SrPbRu2O6 (Amm2)

The starting structure is that of SrRuO3 (Cmcm), with 1/2 of the Sr replaced by Pb in one ordered arrangement.

Method
PBEsol: plane-wave DFT (Quantum ESPRESSO), gave the structure
MACE-MPA-0: machine-learned potential, relaxed for itself

Computing times, on virtual CPUs of a shared server
Method | k-points | One run
PBEsol (Quantum ESPRESSO) | 4×10×10 | 2.8 min on 8 CPUs
MACE-MPA-0 | n/a | under 1 s on 1 CPU
One run is the wall time to compute the 10-atom cell from scratch, at fixed geometry with those k-points, plus any analysis of its bands, orbitals and charges, which differs between methods.

The density of states is a broadened average over interpolated bands, and can be 20% or more from the value at the Fermi level itself.

Properties
Property | Method and value
Formation energy (eV/atom) | PBEsol gives −1.453, MACE-MPA-0 gives −1.486
Volume per atom (Å³) | PBEsol gives 12.00, MACE-MPA-0 gives 12.67
Bulk modulus (GPa) | MACE-MPA-0 gives 123
Density of states at E_F (states/eV per atom) | PBEsol gives 0.55

It has no band gap in PBEsol, and the states at the Fermi level are mainly Ru d and O p.

Stability
At 0 K, MACE-MPA-0 finds no imaginary vibration in a supercell of 80 atoms.

Structure
data_SrPbRu2O6
_symmetry_space_group_name_H-M 'Amm2'
_symmetry_Int_Tables_number 38
_cell_length_a 7.398
_cell_length_b 3.217
_cell_length_c 10.082
_cell_angle_alpha 90
_cell_angle_beta 90
_cell_angle_gamma 90
loop_
_atom_site_label
_atom_site_fract_x
_atom_site_fract_y
_atom_site_fract_z
O1 0.5 0 0.9426
O2 0 0 0.0577
O3 0.2944 0 0.6204
O4 0.2093 0 0.3814
Sr1 0.5 0 0.2505
Ru1 0.2509 0 0.9997
Pb1 0 0 0.7461